Relaxed structures: PtPdSe4

In PtPdSe4, a fraction x of the Pd atoms was replaced by Sn. Every composition used one cell of 12 atoms with 2 of these sites, and the atoms and the lattice relaxed.

PtPdSe4 (P-1), relaxed in r2SCAN+D3(BJ) (our DFT code):
{"group": "P-1", "cell": {"a": 3.745, "b": 6.238, "c": 6.239, "alpha": 62.62, "beta": 72.54, "gamma": 72.59}, "sites": [["Pd", "1a", 0, 0, 0], ["Pt", "1h", 0.5, 0.5, 0.5], ["Se", "2i", 0.1281, 0.5376, 0.2067], ["Se", "2i", 0.3704, 0.9625, 0.299]]}

PtPdSe4 (P-1), relaxed in rVV10 (our DFT code):
{"group": "P-1", "cell": {"a": 3.832, "b": 6.33, "c": 6.331, "alpha": 63.25, "beta": 72.47, "gamma": 72.41}, "sites": [["Pd", "1a", 0, 0, 0], ["Pt", "1h", 0.5, 0.5, 0.5], ["Se", "2i", 0.1294, 0.2054, 0.5359], ["Se", "2i", 0.3688, 0.3008, 0.9639]]}

PtPdSe4 (P-1), relaxed in optPBE-vdW (VASP):
{"group": "P-1", "cell": {"a": 3.812, "b": 6.369, "c": 6.371, "alpha": 62.44, "beta": 72.63, "gamma": 72.68}, "sites": [["Pd", "1a", 0, 0, 0], ["Pt", "1h", 0.5, 0.5, 0.5], ["Se", "2i", 0.1271, 0.5381, 0.2077], ["Se", "2i", 0.3712, 0.9616, 0.2982]]}

PtPdSe4 (P-1), relaxed in HSE06+D3(BJ) (our DFT code):
{"group": "P-1", "cell": {"a": 3.719, "b": 5.995, "c": 5.997, "alpha": 103.39, "beta": 108.04, "gamma": 108.07}, "sites": [["Pd", "1a", 0, 0, 0], ["Pt", "1g", 0, 0.5, 0.5], ["Se", "2i", 0.3315, 0.9685, 0.6962], ["Se", "2i", 0.3343, 0.4671, 0.2011]]}

PtPdSe4 (P-1), relaxed in rev-vdW-DF2 (CP2K):
{"group": "P-1", "cell": {"a": 3.792, "b": 6.255, "c": 6.255, "alpha": 63.36, "beta": 72.38, "gamma": 72.4}, "sites": [["Pd", "1a", 0, 0, 0], ["Pt", "1h", 0.5, 0.5, 0.5], ["Se", "2i", 0.1304, 0.5346, 0.2044], ["Se", "2i", 0.3672, 0.9651, 0.3019]]}

Pt2SnPdSe8 (P-1), relaxed in rVV10 (our DFT code):
{"group": "P-1", "cell": {"a": 6.539, "b": 6.564, "c": 7.709, "alpha": 107.21, "beta": 107.11, "gamma": 107.55}, "sites": [["Pd", "1b", 0, 0, 0.5], ["Pt", "1e", 0.5, 0.5, 0], ["Pt", "1h", 0.5, 0.5, 0.5], ["Se", "2i", 0.0429, 0.3144, 0.8267], ["Se", "2i", 0.0469, 0.3072, 0.3542], ["Se", "2i", 0.4614, 0.2109, 0.6679], ["Se", "2i", 0.4871, 0.2214, 0.1764], ["Sn", "1a", 0, 0, 0]]}

Pt2SnPdSe8 (P-1), relaxed in optPBE-vdW (VASP):
{"group": "P-1", "cell": {"a": 6.683, "b": 6.719, "c": 7.641, "alpha": 106.83, "beta": 106.36, "gamma": 110.17}, "sites": [["Pd", "1b", 0, 0, 0.5], ["Pt", "1e", 0.5, 0.5, 0], ["Pt", "1h", 0.5, 0.5, 0.5], ["Se", "2i", 0.0484, 0.3091, 0.8268], ["Se", "2i", 0.0509, 0.3034, 0.3548], ["Se", "2i", 0.4557, 0.2162, 0.6671], ["Se", "2i", 0.4825, 0.2265, 0.1759], ["Sn", "1a", 0, 0, 0]]}

Pt2SnPdSe8 (P-1), relaxed in HSE06+D3(BJ) (our DFT code):
{"group": "P-1", "cell": {"a": 6.266, "b": 6.299, "c": 7.448, "alpha": 107.35, "beta": 107.22, "gamma": 106.92}, "sites": [["Pd", "1b", 0, 0, 0.5], ["Pt", "1e", 0.5, 0.5, 0], ["Pt", "1h", 0.5, 0.5, 0.5], ["Se", "2i", 0.0394, 0.3159, 0.8271], ["Se", "2i", 0.044, 0.3066, 0.3526], ["Se", "2i", 0.4621, 0.2086, 0.6674], ["Se", "2i", 0.4879, 0.2181, 0.1755], ["Sn", "1a", 0, 0, 0]]}

Pt2SnPdSe8 (P-1), relaxed in rev-vdW-DF2 (CP2K):
{"group": "P-1", "cell": {"a": 6.49, "b": 6.516, "c": 7.639, "alpha": 107.11, "beta": 107.14, "gamma": 107.69}, "sites": [["Pd", "1b", 0, 0, 0.5], ["Pt", "1e", 0.5, 0.5, 0], ["Pt", "1h", 0.5, 0.5, 0.5], ["Se", "2i", 0.0431, 0.3148, 0.8253], ["Se", "2i", 0.047, 0.3083, 0.355], ["Se", "2i", 0.4614, 0.2114, 0.6681], ["Se", "2i", 0.4889, 0.2226, 0.1773], ["Sn", "1a", 0, 0, 0]]}

PtSnSe4 (C2/m), relaxed in r2SCAN+D3(BJ) (our DFT code):
{"group": "C2/m", "cell": {"a": 13.368, "b": 3.768, "c": 6.515, "beta": 118.07}, "sites": [["Pt", "2d", 0, 0.5, 0.5], ["Se", "4i", 0.1181, 0, 0.4675], ["Se", "4i", 0.1257, 0.5, 0.9337], ["Sn", "2a", 0, 0, 0]]}

PtSnSe4 (started in C2/m), relaxed in rVV10 (our DFT code):
{"group": "P-1", "cell": {"a": 3.884, "b": 6.709, "c": 6.808, "alpha": 61.5, "beta": 73.44, "gamma": 89.99}, "sites": [["Pt", "1e", 0.5, 0.5, 0], ["Se", "2i", 0.1254, 0.4755, 0.7488], ["Se", "2i", 0.3679, 0.0611, 0.2645], ["Sn", "1a", 0, 0, 0]]}

PtSnSe4 (C2/m), relaxed in optPBE-vdW (VASP):
{"group": "C2/m", "cell": {"a": 13.481, "b": 3.846, "c": 6.644, "beta": 117.2}, "sites": [["Pt", "2d", 0, 0.5, 0.5], ["Se", "4i", 0.1179, 0, 0.4642], ["Se", "4i", 0.1258, 0.5, 0.9277], ["Sn", "2a", 0, 0, 0]]}

PtSnSe4 (C2/m), relaxed in HSE06+D3(BJ) (our DFT code):
{"group": "C2/m", "cell": {"a": 12.837, "b": 3.734, "c": 6.454, "beta": 119.7}, "sites": [["Pt", "2d", 0, 0.5, 0.5], ["Se", "4i", 0.1241, 0, 0.4753], ["Se", "4i", 0.1312, 0.5, 0.9423], ["Sn", "2a", 0, 0, 0]]}
